Li5AgCl6 (C2/m)

The starting structure is that of LiCl (Fm-3m), with 1/6 of the Li replaced by Ag in one ordered arrangement.

Method
The geometry is from LDA (VASP, 520 eV cutoff) under symmetry constraints. Single-point runs followed with the hybrid HSE06@PBE (GPAW). Values from the machine-learned potential PET-OMAD-S+D3(BJ) follow a separate relaxation.

Computing times, on virtual CPUs of a shared server
Method | k-points | One run
LDA (VASP) | 8×5×8 | not given
HSE06@PBE (GPAW) | 4×3×4 | 15 min on 2 CPUs
PET-OMAD-S+D3(BJ) | n/a | under 1 s on 1 CPU
One run is the wall time to compute the 12-atom cell from scratch, at fixed geometry with those k-points, plus any analysis of its bands, orbitals and charges, which differs between methods.

Structure
Monoclinic, C2/m (No. 12), with a = 18.631 Å, b = 3.563 Å, c = 6.204 Å, β = 109.3°
Li 4i (0.8331, 0, 0.001), 4i (0.3282, 0, 0.492), 2c (0, 0, 1/2)
Cl 4i (0.7486, 0, 0.244), 4i (0.0918, 0, 0.272), 4i (0.4138, 0, 0.259)
Ag 2b (0, 1/2, 0)

Li has 6 Cl at 2.47 to 2.55 Å; Ag has 6 Cl at 2.62 to 2.65 Å.

Stability
At 0 K, PET-OMAD-S+D3(BJ) finds no imaginary vibration in a supercell of 48 atoms.

Properties
Band gap (eV): LDA gives 3.55, HSE06@PBE gives 5.37
Formation energy (eV/atom): LDA gives −1.762, PET-OMAD-S+D3(BJ) gives −1.712
Volume per atom (Å³): LDA gives 16.19, PET-OMAD-S+D3(BJ) gives 16.23
Bulk modulus (GPa): PET-OMAD-S+D3(BJ) gives 43
Harmonic-mean electron mass (m_e): LDA gives 0.528
Harmonic-mean hole mass (m_e): LDA gives 1.60

In LDA the gap is direct; the valence edge is mainly Ag d and Cl p; the conduction edge is mainly Ag s and Cl s.